Relaxed structures: Zr5Te4

Biaxial strain was applied to Zr5Te4 in the (001) plane. Positive strain is tensile. The atoms and the rest of the lattice relaxed, so that the only stress is the imposed one.

Zr5Te4 (I4/m), relaxed in r2SCAN (VASP):
{"group": "I4/m", "cell": {"a": 10.86, "c": 3.881}, "sites": [["Te", "8h", 0.0529, 0.2797, 0], ["Zr", "2a", 0, 0, 0], ["Zr", "8h", 0.131, 0.8092, 0.5]]}

Zr5Te4 (I4/m), relaxed in PBEsol (VASP):
{"group": "I4/m", "cell": {"a": 10.731, "c": 3.804}, "sites": [["Te", "8h", 0.0516, 0.2829, 0], ["Zr", "2a", 0, 0, 0], ["Zr", "8h", 0.1318, 0.8093, 0.5]]}

Zr5Te4 (I4/m), -1.6% biaxial strain in the (001) plane, relaxed in r2SCAN (VASP):
{"group": "I4/m", "cell": {"a": 10.687, "c": 3.929}, "sites": [["Te", "8h", 0.051, 0.2819, 0], ["Zr", "2a", 0, 0, 0], ["Zr", "8h", 0.1321, 0.8103, 0.5]]}

Zr5Te4 (I4/m), -1.6% biaxial strain in the (001) plane, relaxed in PBEsol (VASP):
{"group": "I4/m", "cell": {"a": 10.559, "c": 3.853}, "sites": [["Te", "8h", 0.0493, 0.285, 0], ["Zr", "2a", 0, 0, 0], ["Zr", "8h", 0.1331, 0.8106, 0.5]]}

Zr5Te4 (I4/m), -0.8% biaxial strain in the (001) plane, relaxed in r2SCAN (VASP):
{"group": "I4/m", "cell": {"a": 10.773, "c": 3.905}, "sites": [["Te", "8h", 0.052, 0.2808, 0], ["Zr", "2a", 0, 0, 0], ["Zr", "8h", 0.1316, 0.8097, 0.5]]}

Zr5Te4 (I4/m), -0.8% biaxial strain in the (001) plane, relaxed in PBEsol (VASP):
{"group": "I4/m", "cell": {"a": 10.645, "c": 3.829}, "sites": [["Te", "8h", 0.0505, 0.284, 0], ["Zr", "2a", 0, 0, 0], ["Zr", "8h", 0.1324, 0.8099, 0.5]]}

Zr5Te4 (I4/m), +0.8% biaxial strain in the (001) plane, relaxed in r2SCAN (VASP):
{"group": "I4/m", "cell": {"a": 10.947, "c": 3.857}, "sites": [["Te", "8h", 0.0537, 0.2787, 0], ["Zr", "2a", 0, 0, 0], ["Zr", "8h", 0.1306, 0.8086, 0.5]]}

Zr5Te4 (I4/m), +0.8% biaxial strain in the (001) plane, relaxed in PBEsol (VASP):
{"group": "I4/m", "cell": {"a": 10.817, "c": 3.78}, "sites": [["Te", "8h", 0.0526, 0.2818, 0], ["Zr", "2a", 0, 0, 0], ["Zr", "8h", 0.1312, 0.8087, 0.5]]}

Zr5Te4 (I4/m), +1.6% biaxial strain in the (001) plane, relaxed in r2SCAN (VASP):
{"group": "I4/m", "cell": {"a": 11.034, "c": 3.831}, "sites": [["Te", "8h", 0.0544, 0.2777, 0], ["Zr", "2a", 0, 0, 0], ["Zr", "8h", 0.1302, 0.808, 0.5]]}

Zr5Te4 (I4/m), +1.6% biaxial strain in the (001) plane, relaxed in PBEsol (VASP):
{"group": "I4/m", "cell": {"a": 10.903, "c": 3.754}, "sites": [["Te", "8h", 0.0534, 0.2808, 0], ["Zr", "2a", 0, 0, 0], ["Zr", "8h", 0.1309, 0.8079, 0.5]]}

Zr5Te4 (I4/m), +1.6% biaxial strain in the (001) plane, other dimensions held, relaxed in r2SCAN (VASP):
{"group": "I4/m", "cell": {"a": 11.034, "c": 3.881}, "sites": [["Te", "8h", 0.0549, 0.2767, 0], ["Zr", "2a", 0, 0, 0], ["Zr", "8h", 0.1296, 0.8086, 0.5]]}

Zr5Te4 (I4/m), +1.6% biaxial strain in the (001) plane, other dimensions held, relaxed in PBEsol (VASP):
{"group": "I4/m", "cell": {"a": 10.903, "c": 3.804}, "sites": [["Te", "8h", 0.0537, 0.2796, 0], ["Zr", "2a", 0, 0, 0], ["Zr", "8h", 0.1303, 0.8085, 0.5]]}
